Relaxed structures: Tl3Al3Se5Te

In Tl3Al3Se5Te, one Al atom in 9 (site 3 of 3) was replaced by Ti or Ge. All runs used one cell of 36 atoms, in which the atoms and the lattice relaxed.

Tl3Al3Se5Te (Cm), relaxed in PBE+D3(BJ):
{"group": "Cm", "cell": {"a": 20.193, "b": 3.965, "c": 9.488, "beta": 116.12}, "sites": [["Al", "2a", 0.002, 0, 0.9777], ["Al", "2a", 0.1667, 0.5, 0.3117], ["Al", "2a", 0.2429, 0, 0.8748], ["Se", "2a", 0.083, 0.5, 0.0314], ["Se", "2a", 0.1145, 0, 0.7169], ["Se", "2a", 0.2808, 0.5, 0.0385], ["Se", "2a", 0.4231, 0.5, 0.707], ["Se", "2a", 0.4481, 0, 0.3814], ["Te", "2a", 0.2573, 0, 0.3574], ["Tl", "2a", 0.0996, 0.5, 0.4998], ["Tl", "2a", 0.3261, 0, 0.7151], ["Tl", "2a", 0.4404, 0.5, 0.1768]]}

Tl3Al3Se5Te (Cm), relaxed in r2SCAN+D3(BJ)-ATM:
{"group": "Cm", "cell": {"a": 20.501, "b": 3.961, "c": 9.654, "beta": 117.27}, "sites": [["Al", "2a", 0.0009, 0, 0.9808], ["Al", "2a", 0.1662, 0.5, 0.3137], ["Al", "2a", 0.2437, 0, 0.8725], ["Se", "2a", 0.0806, 0.5, 0.0367], ["Se", "2a", 0.1168, 0, 0.7105], ["Se", "2a", 0.2826, 0.5, 0.0329], ["Se", "2a", 0.4209, 0.5, 0.714], ["Se", "2a", 0.4505, 0, 0.3761], ["Te", "2a", 0.2554, 0, 0.3617], ["Tl", "2a", 0.1004, 0.5, 0.4967], ["Tl", "2a", 0.3252, 0, 0.7169], ["Tl", "2a", 0.4415, 0.5, 0.1759]]}

Ti substituting for Al (site 3 of 3) in Tl3Al3Se5Te (Cm), 1 in 9, spin-polarized, relaxed in PBE+D3(BJ):
36
Lattice="-4.0522 0 8.4358 9.9478 -5.9681 0.3012 9.9478 5.9681 0.3012" pbc="T T T"
Se 11.332 -3.979 0.41
Se 5.335 -2.004 0.522
Se 11.479 -0.014 0.635
Se 5.18 1.989 0.582
Se 11.479 3.992 0.635
Se 15.282 0.015 0.823
Tl 7.982 -2.003 1.806
Tl 8.017 1.989 1.856
Ti 2.962 1.989 2.01
Tl 17.93 0.014 2.107
Al 11.981 0 3.041
Al 11.981 3.979 3.041
Te 3.768 -0.136 3.362
Se 7.291 -0.003 3.545
Te 13.61 1.989 3.457
Se 7.291 3.982 3.545
Se 7.491 -3.979 3.559
Te 13.716 -1.853 3.664
Tl 10.407 -3.979 4.215
Tl 9.847 -0.023 4.629
Tl 9.847 4.001 4.629
Se -0.609 0.135 6.015
Se 5.517 -1.943 6.206
Se 9.339 -2.124 6.316
Se 5.591 1.989 6.262
Tl 3.563 0.053 6.407
Tl 3.563 3.926 6.407
Se 15.465 -0.047 6.507
Se 9.256 1.989 6.457
Tl 13.512 1.989 6.514
Al 1.114 -0.04 7.566
Al 11.154 1.989 7.849
Al 11.062 -1.95 7.867
Al 5.958 -1.931 8.51
Al 5.958 5.909 8.51
Al 6.056 1.989 8.567

Ge substituting for Al (site 3 of 3) in Tl3Al3Se5Te (Cm), 1 in 9, relaxed in PBE+D3(BJ):
36
Lattice="-4.2621 0 8.5348 10.0594 -5.9421 0.1091 10.0594 5.9421 0.1091" pbc="T T T"
Se 11.69 -3.961 0.264
Se 5.534 -1.991 0.393
Se 11.611 0.005 0.406
Se 5.5 1.981 0.366
Se 11.611 3.956 0.406
Se 15.594 0.01 0.502
Tl 8.172 -1.996 1.589
Tl 8.124 1.981 1.604
Tl 18.232 0.015 1.698
Al 2.055 -1.965 2.691
Ge 11.927 -3.961 2.846
Al 12.115 -0.016 2.8
Te 3.688 0.034 3.072
Te 13.747 -2.015 3.181
Te 13.735 1.981 3.225
Se 7.29 -3.961 3.279
Se 7.415 -0.018 3.326
Se 7.415 3.98 3.326
Tl 9.961 -0.015 4.405
Tl 9.961 3.977 4.405
Tl 9.684 -3.961 4.645
Se 5.487 -1.959 6.112
Tl 3.48 0.013 6.122
Se 5.492 1.981 6.143
Tl 13.539 -1.993 6.231
Se 15.546 -0.022 6.221
Se 9.323 1.981 6.234
Se -0.835 -0.142 6.274
Tl 13.578 1.981 6.274
Se 9.224 -1.839 6.383
Al 1.152 -0.019 7.532
Al 11.212 -1.962 7.641
Al 11.227 1.981 7.624
Al -4.073 0.019 8.303
Al 5.986 -2 8.412
Al 5.939 1.981 8.455

Ge substituting for Al (site 3 of 3) in Tl3Al3Se5Te (Cm), 1 in 9, relaxed in r2SCAN+D3(BJ)-ATM:
36
Lattice="-4.4263 0 8.6487 10.212 -5.9323 -0.0068 10.212 5.9323 -0.0068" pbc="T T T"
Se 11.797 -3.955 0.156
Se 5.677 -1.991 0.287
Se 11.712 0.002 0.32
Se 15.889 0.014 0.28
Se 5.636 1.977 0.259
Se 11.712 3.953 0.32
Tl 8.31 -1.998 1.501
Tl 18.522 0.021 1.494
Tl 8.259 1.977 1.511
Ge 12.063 -3.955 2.728
Al 2.027 -1.959 2.705
Al 12.239 -0.018 2.698
Te 13.852 -2.016 3.089
Te 3.64 0.039 3.096
Te 13.841 1.977 3.128
Se 7.466 -3.955 3.184
Se 7.565 -0.018 3.212
Se 7.565 3.973 3.212
Tl 10.09 -0.019 4.299
Tl 10.09 3.974 4.299
Tl 9.852 -3.955 4.548
Tl 13.638 -1.991 6.144
Se 15.634 -0.024 6.145
Se 9.473 1.977 6.115
Se 5.422 -1.953 6.152
Tl 3.426 0.014 6.151
Se 5.423 1.977 6.187
Tl 13.685 1.977 6.177
Se 9.361 -1.833 6.267
Se -0.851 -0.144 6.274
Al 11.342 1.977 7.532
Al 11.312 -1.955 7.555
Al 1.1 -0.022 7.562
Al 5.94 -1.999 8.43
Al -4.272 0.022 8.437
Al 5.896 1.977 8.474
